Relaxed structures: Ba2HfS2Se2

Biaxial strain was applied to Ba2HfS2Se2 in the (001) plane. Positive strain is tensile. Indices refer to the conventional cell of the ordered crystal (I4/mmm). The atoms and the rest of the lattice relaxed, so that the only stress is the imposed one.

Ba2HfS2Se2 (I4/mmm), relaxed in rVV10+SOC (our DFT code):
{"group": "I4/mmm", "cell": {"a": 4.98, "c": 16.505}, "sites": [["Ba", "4e", 0, 0, 0.3608], ["Hf", "2a", 0, 0, 0], ["S", "4c", 0, 0.5, 0], ["Se", "4e", 0, 0, 0.1652]]}

Ba2HfS2Se2 (I4/mmm), relaxed in SG4 (VASP):
{"group": "I4/mmm", "cell": {"a": 4.901, "c": 16.151}, "sites": [["Ba", "4e", 0, 0, 0.3623], ["Hf", "2a", 0, 0, 0], ["S", "4c", 0, 0.5, 0], ["Se", "4e", 0, 0, 0.165]]}

Ba2HfS2Se2 (I4/mmm), -1.2% biaxial strain in the (001) plane, relaxed in HSE06 (our DFT code):
{"group": "I4/mmm", "cell": {"a": 4.9, "c": 16.51}, "sites": [["Ba", "4e", 0, 0, 0.3604], ["Hf", "2a", 0, 0, 0], ["S", "4c", 0, 0.5, 0], ["Se", "4e", 0, 0, 0.1637]]}

Ba2HfS2Se2 (I4/mmm), -1.2% biaxial strain in the (001) plane, relaxed in PBEsol (VASP):
{"group": "I4/mmm", "cell": {"a": 4.846, "c": 16.265}, "sites": [["Ba", "4e", 0, 0, 0.3612], ["Hf", "2a", 0, 0, 0], ["S", "4c", 0, 0.5, 0], ["Se", "4e", 0, 0, 0.1649]]}

Ba2HfS2Se2 (I4/mmm), -1.2% biaxial strain in the (001) plane, relaxed in r2SCAN (our DFT code):
{"group": "I4/mmm", "cell": {"a": 4.902, "c": 16.548}, "sites": [["Ba", "4e", 0, 0, 0.3603], ["Hf", "2a", 0, 0, 0], ["S", "4c", 0, 0.5, 0], ["Se", "4e", 0, 0, 0.1637]]}

Ba2HfS2Se2 (I4/mmm), -1.2% biaxial strain in the (001) plane, relaxed in rVV10+SOC (our DFT code):
{"group": "I4/mmm", "cell": {"a": 4.921, "c": 16.61}, "sites": [["Ba", "4e", 0, 0, 0.3601], ["Hf", "2a", 0, 0, 0], ["S", "4c", 0, 0.5, 0], ["Se", "4e", 0, 0, 0.1651]]}

Ba2HfS2Se2 (I4/mmm), -1.2% biaxial strain in the (001) plane, relaxed in SG4 (VASP):
{"group": "I4/mmm", "cell": {"a": 4.842, "c": 16.244}, "sites": [["Ba", "4e", 0, 0, 0.3616], ["Hf", "2a", 0, 0, 0], ["S", "4c", 0, 0.5, 0], ["Se", "4e", 0, 0, 0.1649]]}

Ba2HfS2Se2 (I4/mmm), +1.2% biaxial strain in the (001) plane, relaxed in HSE06 (our DFT code):
{"group": "I4/mmm", "cell": {"a": 5.019, "c": 16.302}, "sites": [["Ba", "4e", 0, 0, 0.3619], ["Hf", "2a", 0, 0, 0], ["S", "4c", 0, 0.5, 0], ["Se", "4e", 0, 0, 0.164]]}

Ba2HfS2Se2 (I4/mmm), +1.2% biaxial strain in the (001) plane, relaxed in PBEsol (VASP):
{"group": "I4/mmm", "cell": {"a": 4.964, "c": 16.074}, "sites": [["Ba", "4e", 0, 0, 0.3627], ["Hf", "2a", 0, 0, 0], ["S", "4c", 0, 0.5, 0], ["Se", "4e", 0, 0, 0.1652]]}

Ba2HfS2Se2 (I4/mmm), +1.2% biaxial strain in the (001) plane, relaxed in r2SCAN (our DFT code):
{"group": "I4/mmm", "cell": {"a": 5.021, "c": 16.341}, "sites": [["Ba", "4e", 0, 0, 0.3618], ["Hf", "2a", 0, 0, 0], ["S", "4c", 0, 0.5, 0], ["Se", "4e", 0, 0, 0.164]]}

Ba2HfS2Se2 (I4/mmm), +1.2% biaxial strain in the (001) plane, relaxed in rVV10+SOC (our DFT code):
{"group": "I4/mmm", "cell": {"a": 5.04, "c": 16.399}, "sites": [["Ba", "4e", 0, 0, 0.3616], ["Hf", "2a", 0, 0, 0], ["S", "4c", 0, 0.5, 0], ["Se", "4e", 0, 0, 0.1654]]}

Ba2HfS2Se2 (I4/mmm), +1.2% biaxial strain in the (001) plane, relaxed in SG4 (VASP):
{"group": "I4/mmm", "cell": {"a": 4.96, "c": 16.057}, "sites": [["Ba", "4e", 0, 0, 0.363], ["Hf", "2a", 0, 0, 0], ["S", "4c", 0, 0.5, 0], ["Se", "4e", 0, 0, 0.1652]]}

Ba2HfS2Se2 (I4/mmm), +2.4% biaxial strain in the (001) plane, relaxed in HSE06 (our DFT code):
{"group": "I4/mmm", "cell": {"a": 5.079, "c": 16.199}, "sites": [["Ba", "4e", 0, 0, 0.3627], ["Hf", "2a", 0, 0, 0], ["S", "4c", 0, 0.5, 0], ["Se", "4e", 0, 0, 0.1642]]}

Ba2HfS2Se2 (I4/mmm), +2.4% biaxial strain in the (001) plane, relaxed in PBEsol (VASP):
{"group": "I4/mmm", "cell": {"a": 5.023, "c": 15.977}, "sites": [["Ba", "4e", 0, 0, 0.3635], ["Hf", "2a", 0, 0, 0], ["S", "4c", 0, 0.5, 0], ["Se", "4e", 0, 0, 0.1654]]}

Ba2HfS2Se2 (I4/mmm), +2.4% biaxial strain in the (001) plane, relaxed in r2SCAN (our DFT code):
{"group": "I4/mmm", "cell": {"a": 5.08, "c": 16.24}, "sites": [["Ba", "4e", 0, 0, 0.3625], ["Hf", "2a", 0, 0, 0], ["S", "4c", 0, 0.5, 0], ["Se", "4e", 0, 0, 0.1642]]}

Ba2HfS2Se2 (I4/mmm), +2.4% biaxial strain in the (001) plane, relaxed in rVV10+SOC (our DFT code):
{"group": "I4/mmm", "cell": {"a": 5.1, "c": 16.294}, "sites": [["Ba", "4e", 0, 0, 0.3625], ["Hf", "2a", 0, 0, 0], ["S", "4c", 0, 0.5, 0], ["Se", "4e", 0, 0, 0.1655]]}

Ba2HfS2Se2 (I4/mmm), +2.4% biaxial strain in the (001) plane, relaxed in SG4 (VASP):
{"group": "I4/mmm", "cell": {"a": 5.018, "c": 15.963}, "sites": [["Ba", "4e", 0, 0, 0.3638], ["Hf", "2a", 0, 0, 0], ["S", "4c", 0, 0.5, 0], ["Se", "4e", 0, 0, 0.1654]]}

Ba2HfS2Se2 (I4/mmm), +2.4% biaxial strain in the (001) plane, other dimensions held, relaxed in HSE06 (our DFT code):
{"group": "I4/mmm", "cell": {"a": 5.079, "c": 16.407}, "sites": [["Ba", "4e", 0, 0, 0.3624], ["Hf", "2a", 0, 0, 0], ["S", "4c", 0, 0.5, 0], ["Se", "4e", 0, 0, 0.1632]]}

Ba2HfS2Se2 (I4/mmm), +2.4% biaxial strain in the (001) plane, other dimensions held, relaxed in PBEsol (VASP):
{"group": "I4/mmm", "cell": {"a": 5.023, "c": 16.17}, "sites": [["Ba", "4e", 0, 0, 0.3631], ["Hf", "2a", 0, 0, 0], ["S", "4c", 0, 0.5, 0], ["Se", "4e", 0, 0, 0.1644]]}

Ba2HfS2Se2 (I4/mmm), +2.4% biaxial strain in the (001) plane, other dimensions held, relaxed in r2SCAN (our DFT code):
{"group": "I4/mmm", "cell": {"a": 5.08, "c": 16.445}, "sites": [["Ba", "4e", 0, 0, 0.3622], ["Hf", "2a", 0, 0, 0], ["S", "4c", 0, 0.5, 0], ["Se", "4e", 0, 0, 0.1632]]}

Ba2HfS2Se2 (I4/mmm), +2.4% biaxial strain in the (001) plane, other dimensions held, relaxed in rVV10+SOC (our DFT code):
{"group": "I4/mmm", "cell": {"a": 5.1, "c": 16.505}, "sites": [["Ba", "4e", 0, 0, 0.362], ["Hf", "2a", 0, 0, 0], ["S", "4c", 0, 0.5, 0], ["Se", "4e", 0, 0, 0.1646]]}

Ba2HfS2Se2 (I4/mmm), +2.4% biaxial strain in the (001) plane, other dimensions held, relaxed in SG4 (VASP):
{"group": "I4/mmm", "cell": {"a": 5.018, "c": 16.151}, "sites": [["Ba", "4e", 0, 0, 0.3635], ["Hf", "2a", 0, 0, 0], ["S", "4c", 0, 0.5, 0], ["Se", "4e", 0, 0, 0.1644]]}
